Crystal record: NaSrTiNbO6 (F-43m)

This crystal was modelled from NaSrSnNbO6 (F-43m) by replacing Sn by Ti.

How was it computed?
Structure relaxed by HSE06 in the program VASP. Also run on that structure: RPA@r2SCAN (VASP). Relaxed separately: r2SCAN (VASP).

Computing times, on virtual CPUs of a shared Intel Xeon server
Method | k-points | One run
HSE06 (VASP) | 3×3×3 | 5.9 min on 6 CPUs
r2SCAN (VASP) | 5×5×5 | 2.3 min on 1 CPU
mBJ (VASP) | 5×5×5 | 5.3 min on 1 CPU
DD-PBE0 (VASP) | 3×3×3 | 3.4 min on 6 CPUs
RPA@r2SCAN (VASP) | n/a | 89 min on 16 CPUs
HSE06+BSE (VASP) | 5×5×5 | 13 min on 16 CPUs
One run is the wall time to compute the 10-atom cell from scratch, at fixed geometry with those k-points, plus any analysis of its bands, orbitals and charges, which differs between methods. One run of DD-PBE0 (VASP) leaves out the run for its permittivity. Semilocal runs correct the energies, forces and stresses of HSE06 (VASP) for a coarse k-mesh, and a single run's time leaves them out. The time of a method with +BSE in its name includes its semilocal bands and screening, but not the run whose gap it borrows. The RPA's time for a cell covers about twenty starts of its program, on the primitive cell and several k-meshes, which count as one run.

A machine-learned potential finds that this structure, once disturbed, distorts and gains at least 10 meV per atom. The RPA's numerical error is about 5 meV per atom in a crystal with a clear gap and 15 in one without, or at times three times that, so it doesn't resolve smaller differences. The HSE06 k-mesh is coarse, which can put its gap about 0.05 eV off.

Where are the atoms?
The crystal is cubic (F-43m). Its primitive cell in POSCAR format:
NaSrTiNbO6
1.0
0 3.9136 3.9136
3.9136 0 3.9136
3.9136 3.9136 0
O Na Sr Nb Ti
6 1 1 1 1
Direct
0.5013 0.9987 0.9987
0.5013 0.5013 0.9987
0.9987 0.5013 0.5013
0.9987 0.9987 0.5013
0.9987 0.5013 0.9987
0.5013 0.9987 0.5013
0 0 0
0.5 0.5 0.5
0.25 0.25 0.25
0.75 0.75 0.75

Ti has 6 O at 1.95 Å; Nb has 6 O at 1.97 Å.

What does the calculation predict?
Band gap (eV): HSE06 gives 3.16, r2SCAN gives 2.15
Formation energy (eV/atom): HSE06 gives −2.967, r2SCAN gives −3.127, RPA@r2SCAN gives −3.011
Volume per atom (Å³): HSE06 gives 11.99, r2SCAN gives 12.14
Harmonic-mean electron mass (m_e): r2SCAN gives 0.506

In HSE06 the gap is direct; the valence edge is mainly O p; the conduction edge is mainly Ti d and Nb d. Excitons were added by the Bethe-Salpeter equation (HSE06+BSE, in VASP), on r2SCAN bands moved rigidly to the gap of HSE06. In tests, such excitons' binding energies lay 10 to 90% above those of published calculations. The ions are held still. In a polar crystal their screening weakens the real binding, at times severalfold if it is well under 1 eV. The equation's k-mesh and limited bands can put its refractive index 5% off, or 10% near the absorption edge. HSE06's gap is often 1 to 3 eV too narrow in a wide-gap crystal, and about 1 eV in a thin film, which puts the excitons too low by as much, and an index up to 15% too high. In HSE06+BSE, the lowest direct exciton's binding energy is 0.45 eV and the mean refractive index at 589 nm is 2.53. The binding energy counts from the smallest direct gap, and that exciton is dark or weak.

What is known of its stability?
At 0 K, PBEsol in the program VASP finds it unstable, with imaginary vibration at the zone centre (down to 115i cm⁻¹).